Hexagonal YFe2NiZn2 from first principles

The starting structure is that of YNi3Ga2 (P6/mmm), with the Ni on one of its sites replaced by Fe, and Ga replaced by Zn.

Method
VASP relaxed the atoms and the lattice in PBE, with PBE PAW potentials (Fe_pv, Ni_pv, Zn, Y_sv), a 520 eV cutoff, Gaussian smearing of 0.1 eV and 4×4×6 k-points along the computed cell's own vectors. The spins are collinear and spin–orbit coupling is left out, so no moment has an orbital part. An atom's moment is the part within a sphere round it, so the atoms' moments needn't add up to the cell's. In a test, such moments on V to Ni lay typically 0.2 to 0.4 μB from measured ordered moments. In a test, a search of spin orders like the one below ended with antiparallel spins for three in four known antiferromagnets, and with parallel ones for seven in eight ferromagnets.

Computing times, on virtual CPUs of a shared Intel Xeon server
Method | k-points | Work | Runs | Total CPU time
PBE (VASP) | 4×4×6 | 1 cell of 18 atoms, relaxed | 5 | 3.6 h
A total includes any relaxation, mostly from another method's geometry, and further runs for band edges, spin states, other properties or references, whose cells and meshes can differ.

The PBE formation energy is against the pure elements, each relaxed by the same method, and has no fitted corrections. In a test on known compounds, such values lay typically 0.05 eV per atom from measured enthalpies, and over 0.18 in one case of ten. It doesn't show whether the crystal is stable against other compounds.

Results
Net spin moment of the 18-atom cell: PBE gives 13.98 μB
Formation energy: PBE gives −0.114 eV/atom
Volume: PBE gives 15.45 Å³ per atom

In PBE the state given has parallel spins, and no gap or one of under 0.1 eV. Its spins started with sizes of 3 μB on Fe and 1.5 μB on Ni. The crystal was first relaxed from a start with parallel spins, and two other patterns of signs were then tried at that geometry. The first state is the one given. The nearest other had antiparallel spins that don't cancel, with a net moment of 9.47 μB for this cell, and lay 49 meV per atom of Fe or Ni above it. An order that wasn't tried may lie lower. The relaxation kept the symmetry of the atoms and their starting spins. Any distortions of under 0.02 Å were then averaged out.

Structure
The crystal is hexagonal, P6/mmm (No. 191), with a = 8.756 Å, c = 4.188 Å. These and the sites are of the conventional cell, and the computed one has 18 atoms.

Element | Site | Position | Spin moment in PBE (μB)
Fe | 6l | 0.1824, 0.3648, 0 | 2.28
Ni | 3f | 0, 1/2, 0 | 0.55
Zn | 6k | 0, 0.3071, 1/2 | −0.04
Y | 1a | 0, 0, 0 | −0.24
Y | 2d | 1/3, 2/3, 1/2 | −0.19